Relaxed structures: HfAg5

In HfAg5, every Hf atom was replaced by Sc, Ti or Nb. Each began in the structure of HfAg5, and the atoms and the lattice relaxed within its symmetry.

HfAg5 (P4/mmm), relaxed in vdW-DF3-opt1 (Quantum ESPRESSO):
{"group": "P4/mmm", "cell": {"a": 2.936, "c": 12.142}, "sites": [["Ag", "1d", 0.5, 0.5, 0.5], ["Ag", "2g", 0, 0, 0.3382], ["Ag", "2h", 0.5, 0.5, 0.1748], ["Hf", "1a", 0, 0, 0]]}

HfAg5 (P4/mmm), relaxed in HISS (our DFT code):
{"group": "P4/mmm", "cell": {"a": 2.97, "c": 12.539}, "sites": [["Ag", "1d", 0.5, 0.5, 0.5], ["Ag", "2g", 0, 0, 0.3372], ["Ag", "2h", 0.5, 0.5, 0.1736], ["Hf", "1a", 0, 0, 0]]}

ScAg5 (P4/mmm), relaxed in LDA (VASP):
{"group": "P4/mmm", "cell": {"a": 3.368, "c": 8.924}, "sites": [["Ag", "1d", 0.5, 0.5, 0.5], ["Ag", "2g", 0, 0, 0.3376], ["Ag", "2h", 0.5, 0.5, 0.1742], ["Sc", "1a", 0, 0, 0]]}

ScAg5 (P4/mmm), relaxed in HSE06 (our DFT code):
{"group": "P4/mmm", "cell": {"a": 3.45, "c": 9.339}, "sites": [["Ag", "1d", 0.5, 0.5, 0.5], ["Ag", "2g", 0, 0, 0.3368], ["Ag", "2h", 0.5, 0.5, 0.1733], ["Sc", "1a", 0, 0, 0]]}

TiAg5 (P4/mmm), relaxed in r2SCAN (our DFT code) (doubtful: a missing or small moment may come from starting with too little spin, or none):
{"group": "P4/mmm", "cell": {"a": 2.87, "c": 12.504}, "sites": [["Ag", "1d", 0.5, 0.5, 0.5], ["Ag", "2g", 0, 0, 0.3332], ["Ag", "2h", 0.5, 0.5, 0.1645], ["Ti", "1a", 0, 0, 0]]}

TiAg5 (P4/mmm), relaxed in PBEsol (our DFT code):
{"group": "P4/mmm", "cell": {"a": 2.843, "c": 12.305}, "sites": [["Ag", "1d", 0.5, 0.5, 0.5], ["Ag", "2g", 0, 0, 0.3333], ["Ag", "2h", 0.5, 0.5, 0.1648], ["Ti", "1a", 0, 0, 0]]}

TiAg5 (P4/mmm), relaxed in LDA (VASP):
{"group": "P4/mmm", "cell": {"a": 2.803, "c": 12.196}, "sites": [["Ag", "1d", 0.5, 0.5, 0.5], ["Ag", "2g", 0, 0, 0.3336], ["Ag", "2h", 0.5, 0.5, 0.1652], ["Ti", "1a", 0, 0, 0]]}

TiAg5 (P4/mmm), relaxed in HSE06 (our DFT code) (doubtful: a missing or small moment may come from starting with too little spin, or none):
{"group": "P4/mmm", "cell": {"a": 2.885, "c": 12.629}, "sites": [["Ag", "1d", 0.5, 0.5, 0.5], ["Ag", "2g", 0, 0, 0.3331], ["Ag", "2h", 0.5, 0.5, 0.1639], ["Ti", "1a", 0, 0, 0]]}

NbAg5 (P4/mmm), relaxed in PBEsol (our DFT code):
{"group": "P4/mmm", "cell": {"a": 2.804, "c": 12.741}, "sites": [["Ag", "1d", 0.5, 0.5, 0.5], ["Ag", "2g", 0, 0, 0.3359], ["Ag", "2h", 0.5, 0.5, 0.1704], ["Nb", "1a", 0, 0, 0]]}

NbAg5 (P4/mmm), relaxed in vdW-DF3-opt1 (Quantum ESPRESSO):
{"group": "P4/mmm", "cell": {"a": 2.81, "c": 12.778}, "sites": [["Ag", "1d", 0.5, 0.5, 0.5], ["Ag", "2g", 0, 0, 0.3359], ["Ag", "2h", 0.5, 0.5, 0.1705], ["Nb", "1a", 0, 0, 0]]}

NbAg5 (P4/mmm), relaxed in LDA (VASP):
{"group": "P4/mmm", "cell": {"a": 2.774, "c": 12.591}, "sites": [["Ag", "1d", 0.5, 0.5, 0.5], ["Ag", "2g", 0, 0, 0.3364], ["Ag", "2h", 0.5, 0.5, 0.1713], ["Nb", "1a", 0, 0, 0]]}

NbAg5 (P4/mmm), relaxed in HISS (our DFT code):
{"group": "P4/mmm", "cell": {"a": 2.835, "c": 13.095}, "sites": [["Ag", "1d", 0.5, 0.5, 0.5], ["Ag", "2g", 0, 0, 0.3354], ["Ag", "2h", 0.5, 0.5, 0.1698], ["Nb", "1a", 0, 0, 0]]}

NbAg5 (P4/mmm), relaxed in HSE06 (our DFT code):
{"group": "P4/mmm", "cell": {"a": 2.83, "c": 13.139}, "sites": [["Ag", "1d", 0.5, 0.5, 0.5], ["Ag", "2g", 0, 0, 0.3354], ["Ag", "2h", 0.5, 0.5, 0.1695], ["Nb", "1a", 0, 0, 0]]}

TiAg5 (P4/mmm), held on the lattice of HfAg5, spin-polarized, relaxed in r2SCAN (our DFT code):
{"group": "P4/mmm", "cell": {"a": 2.96, "c": 12.302}, "sites": [["Ag", "1d", 0.5, 0.5, 0.5], ["Ag", "2g", 0, 0, 0.3333], ["Ag", "2h", 0.5, 0.5, 0.1649], ["Ti", "1a", 0, 0, 0]]}

TiAg5 (P4/mmm), held on the lattice of HfAg5, spin-polarized, relaxed in PBEsol (our DFT code):
{"group": "P4/mmm", "cell": {"a": 2.929, "c": 12.125}, "sites": [["Ag", "1d", 0.5, 0.5, 0.5], ["Ag", "2g", 0, 0, 0.3329], ["Ag", "2h", 0.5, 0.5, 0.1643], ["Ti", "1a", 0, 0, 0]]}

TiAg5 (P4/mmm), held on the lattice of HfAg5, spin-polarized, relaxed in LDA (VASP) (doubtful):
{"group": "P4/mmm", "cell": {"a": 2.891, "c": 11.991}, "sites": [["Ag", "1d", 0.5, 0.5, 0.5], ["Ag", "2g", 0, 0, 0.3335], ["Ag", "2h", 0.5, 0.5, 0.1653], ["Ti", "1a", 0, 0, 0]]}

TiAg5 (P4/mmm), held on the lattice of HfAg5, spin-polarized, relaxed in HSE06 (our DFT code):
{"group": "P4/mmm", "cell": {"a": 2.971, "c": 12.519}, "sites": [["Ag", "1d", 0.5, 0.5, 0.5], ["Ag", "2g", 0, 0, 0.3324], ["Ag", "2h", 0.5, 0.5, 0.1634], ["Ti", "1a", 0, 0, 0]]}
